Relaxed structures: Cd5S2SeTe2

Films of Cd5S2SeTe2 with (11-20) faces were cut to different thicknesses. Each has the bulk's composition, and bare surfaces. Indices refer to the conventional cell of the ordered crystal (R3m). The in-plane lattice was held at the bulk's, and all atoms relaxed.

Cd5S2SeTe2 (R3m), relaxed in PBEsol (VASP):
{"group": "R3m", "cell": {"a": 4.343, "c": 53.386}, "sites": [["Cd", "3a", 0, 0, 0.1968], ["Cd", "3a", 0, 0, 0.4046], ["Cd", "3a", 0, 0, 0.6039], ["Cd", "3a", 0, 0, 0.7979], ["Cd", "3a", 0, 0, 0.9974], ["S", "3a", 0, 0, 0.4518], ["S", "3a", 0, 0, 0.6511], ["Se", "3a", 0, 0, 0.8474], ["Te", "3a", 0, 0, 0.05], ["Te", "3a", 0, 0, 0.2492]]}

The (11-20) surface of Cd5S2SeTe2 (R3m), 4.3 Å film, relaxed in PBEsol (VASP):
20
Lattice="17.971 -0.0003 0 -1.0492 7.448 0 0 0 15.1713" pbc="T T F"
Te 1.974 4.288 6.047
Te 12.538 5.775 6.038
Se 9.325 2.68 6.318
S 16.75 1.308 6.517
S 5.143 7.271 6.514
Cd -0.417 3.55 7.217
Cd 10.152 4.982 7.197
Cd 14.49 0.627 7.281
Cd 7.013 2.031 7.281
Cd 2.885 6.588 7.281
Cd 3.409 2.864 7.891
Cd 13.965 4.351 7.89
Cd 6.488 5.755 7.891
Cd 10.677 1.258 7.975
Cd -0.942 7.274 7.954
S 5.668 3.547 8.657
S 16.226 5.032 8.654
Se 8.801 6.404 8.854
Te 2.499 0.564 9.125
Te 13.063 2.051 9.133

The (11-20) surface of Cd5S2SeTe2 (R3m), 6.5 Å film, relaxed in PBEsol (VASP):
30
Lattice="17.971 -0.0003 0 -1.0492 7.448 0 0 0 17.3427" pbc="T T F"
Te 2.133 4.041 6.139
Te 12.745 5.513 6.132
Se 9.354 2.607 6.364
S 16.897 1.211 6.521
S 5.34 7.152 6.523
Cd 14.544 0.59 6.863
Cd 10.16 4.999 6.937
Cd 2.985 6.535 6.861
Cd 6.93 2.057 7.042
Cd -0.435 3.555 7.02
Cd 17.703 0.128 8.671
Te 2.525 0.515 8.671
Cd 10.218 1.648 8.671
Te 13.024 2.008 8.671
Cd 3.118 3.264 8.671
S 5.685 3.526 8.671
Cd 13.713 4.737 8.671
S 16.284 5.001 8.671
Cd 6.178 6.075 8.671
Se 8.826 6.432 8.671
Cd 6.93 2.057 10.3
Cd -0.435 3.555 10.323
Cd 10.16 4.999 10.406
Cd 14.544 0.59 10.48
Cd 2.985 6.535 10.481
S 16.897 1.211 10.822
S 5.34 7.152 10.82
Se 9.354 2.607 10.979
Te 2.133 4.041 11.203
Te 12.745 5.513 11.211

The (11-20) surface of Cd5S2SeTe2 (R3m), 8.7 Å film, relaxed in PBEsol (VASP):
40
Lattice="17.971 -0.0003 0 -1.0492 7.448 0 0 0 19.514" pbc="T T F"
Te 2.104 4.087 5.994
Te 12.66 5.57 5.974
Se 9.378 2.603 6.35
S 16.916 1.199 6.577
S 5.298 7.163 6.566
Cd 14.578 0.521 6.976
Cd 2.963 6.488 6.996
Cd 10.186 4.963 7.064
Cd 7.023 2.007 7.218
Cd -0.339 3.514 7.157
Cd 13.807 4.633 8.331
Cd 3.259 3.161 8.354
Cd 10.37 1.537 8.513
Cd 17.751 0.05 8.629
Cd 6.192 6.005 8.59
S 16.31 4.948 8.728
Te 2.561 0.49 8.815
Te 13.134 1.961 8.807
S 5.755 3.475 8.781
Se 8.822 6.378 8.769
Se 9.347 2.654 10.745
Te 2.036 4.214 10.699
Te 12.609 5.685 10.707
S 5.23 7.199 10.733
S 16.835 1.224 10.786
Cd 6.716 2.281 10.924
Cd 17.227 3.774 10.885
Cd 9.846 5.261 11.001
Cd 14.331 0.909 11.183
Cd 2.735 6.885 11.16
Cd 6.499 5.731 12.296
Cd 10.711 1.239 12.45
Cd -0.864 7.238 12.357
Cd 3.487 2.764 12.518
Cd 14.054 4.245 12.538
S 5.823 3.439 12.948
S 16.391 4.923 12.937
Se 8.853 6.327 13.164
Te 2.628 0.363 13.52
Te 13.184 1.846 13.54
